Relaxed structures: MoGe2

In MoGe2, one Mo atom in 9 was replaced by Sr or La. All runs used one cell of 27 atoms, in which the atoms and the lattice relaxed.

MoGe2 (I4/mmm), relaxed in BEEF-vdW (VASP):
{"group": "I4/mmm", "cell": {"a": 3.34, "c": 8.305}, "sites": [["Ge", "4e", 0, 0, 0.3383], ["Mo", "2a", 0, 0, 0]]}

Sr substituting for Mo in MoGe2 (I4/mmm), 1 in 9, relaxed in r2SCAN (our DFT code):
{"group": "I4/mmm", "cell": {"a": 10.132, "c": 8.375}, "sites": [["Ge", "4e", 0, 0, 0.3495], ["Ge", "16m", 0.1765, 0.1765, 0.1643], ["Ge", "16n", 0, 0.3326, 0.3386], ["Mo", "8h", 0.1664, 0.1664, 0.5], ["Mo", "8i", 0, 0.3377, 0], ["Sr", "2a", 0, 0, 0]]}

Sr substituting for Mo in MoGe2 (I4/mmm), 1 in 9, relaxed in PBEsol (our DFT code):
{"group": "I4/mmm", "cell": {"a": 10.048, "c": 8.355}, "sites": [["Ge", "4e", 0, 0, 0.348], ["Ge", "16m", 0.1754, 0.1754, 0.1646], ["Ge", "16n", 0, 0.3325, 0.3383], ["Mo", "8h", 0.1665, 0.1665, 0.5], ["Mo", "8i", 0, 0.3374, 0], ["Sr", "2a", 0, 0, 0]]}

Sr substituting for Mo in MoGe2 (I4/mmm), 1 in 9, relaxed in BEEF-vdW (VASP):
{"group": "I4/mmm", "cell": {"a": 10.199, "c": 8.5}, "sites": [["Ge", "4e", 0, 0, 0.3494], ["Ge", "16m", 0.1763, 0.1763, 0.1641], ["Ge", "16n", 0, 0.3326, 0.3389], ["Mo", "8h", 0.1665, 0.1665, 0.5], ["Mo", "8i", 0, 0.3376, 0], ["Sr", "2a", 0, 0, 0]]}

Sr substituting for Mo in MoGe2 (I4/mmm), 1 in 9, relaxed in r2SCAN+SOC (our DFT code):
{"group": "I4/mmm", "cell": {"a": 10.131, "c": 8.376}, "sites": [["Ge", "4e", 0, 0, 0.3496], ["Ge", "16m", 0.1765, 0.1765, 0.1642], ["Ge", "16n", 0, 0.3326, 0.3386], ["Mo", "8h", 0.1663, 0.1663, 0.5], ["Mo", "8i", 0, 0.3377, 0], ["Sr", "2a", 0, 0, 0]]}

Sr substituting for Mo in MoGe2 (I4/mmm), 1 in 9, relaxed in HSE06 (our DFT code):
{"group": "I4/mmm", "cell": {"a": 10.07, "c": 8.345}, "sites": [["Ge", "4e", 0, 0, 0.3486], ["Ge", "16m", 0.176, 0.176, 0.1641], ["Ge", "16n", 0, 0.3325, 0.3387], ["Mo", "8h", 0.1666, 0.1666, 0.5], ["Mo", "8i", 0, 0.3371, 0], ["Sr", "2a", 0, 0, 0]]}

La substituting for Mo in MoGe2 (I4/mmm), 1 in 9, relaxed in r2SCAN (our DFT code):
{"group": "I4/mmm", "cell": {"a": 10.159, "c": 8.393}, "sites": [["Ge", "4e", 0, 0, 0.3507], ["Ge", "16m", 0.1772, 0.1772, 0.1647], ["Ge", "16n", 0, 0.3329, 0.339], ["La", "2a", 0, 0, 0], ["Mo", "8h", 0.1666, 0.1666, 0.5], ["Mo", "8i", 0, 0.3389, 0]]}

La substituting for Mo in MoGe2 (I4/mmm), 1 in 9, relaxed in PBEsol (our DFT code):
{"group": "I4/mmm", "cell": {"a": 10.075, "c": 8.376}, "sites": [["Ge", "4e", 0, 0, 0.3491], ["Ge", "16m", 0.1761, 0.1761, 0.1652], ["Ge", "16n", 0, 0.3328, 0.3386], ["La", "2a", 0, 0, 0], ["Mo", "8h", 0.1668, 0.1668, 0.5], ["Mo", "8i", 0, 0.3385, 0]]}

La substituting for Mo in MoGe2 (I4/mmm), 1 in 9, relaxed in BEEF-vdW (VASP):
{"group": "I4/mmm", "cell": {"a": 10.221, "c": 8.513}, "sites": [["Ge", "4e", 0, 0, 0.3501], ["Ge", "16m", 0.1768, 0.1768, 0.1646], ["Ge", "16n", 0, 0.3328, 0.3391], ["La", "2a", 0, 0, 0], ["Mo", "8h", 0.1667, 0.1667, 0.5], ["Mo", "8i", 0, 0.3385, 0]]}

La substituting for Mo in MoGe2 (I4/mmm), 1 in 9, relaxed in r2SCAN+SOC (our DFT code):
{"group": "I4/mmm", "cell": {"a": 10.159, "c": 8.394}, "sites": [["Ge", "4e", 0, 0, 0.3507], ["Ge", "16m", 0.1772, 0.1772, 0.1647], ["Ge", "16n", 0, 0.3328, 0.339], ["La", "2a", 0, 0, 0], ["Mo", "8h", 0.1666, 0.1666, 0.5], ["Mo", "8i", 0, 0.3389, 0]]}

La substituting for Mo in MoGe2 (I4/mmm), 1 in 9, relaxed in HSE06 (our DFT code):
{"group": "I4/mmm", "cell": {"a": 10.101, "c": 8.361}, "sites": [["Ge", "4e", 0, 0, 0.3497], ["Ge", "16m", 0.1767, 0.1767, 0.1644], ["Ge", "16n", 0, 0.3328, 0.3391], ["La", "2a", 0, 0, 0], ["Mo", "8h", 0.1668, 0.1668, 0.5], ["Mo", "8i", 0, 0.3383, 0]]}

La substituting for Mo in MoGe2 (I4/mmm), 1 in 9, relaxed in LDA (CP2K):
{"group": "I4/mmm", "cell": {"a": 10.028, "c": 8.303}, "sites": [["Ge", "4e", 0, 0, 0.3502], ["Ge", "16m", 0.1765, 0.1765, 0.1655], ["Ge", "16n", 0, 0.3328, 0.3387], ["La", "2a", 0, 0, 0], ["Mo", "8h", 0.1669, 0.1669, 0.5], ["Mo", "8i", 0, 0.3387, 0]]}
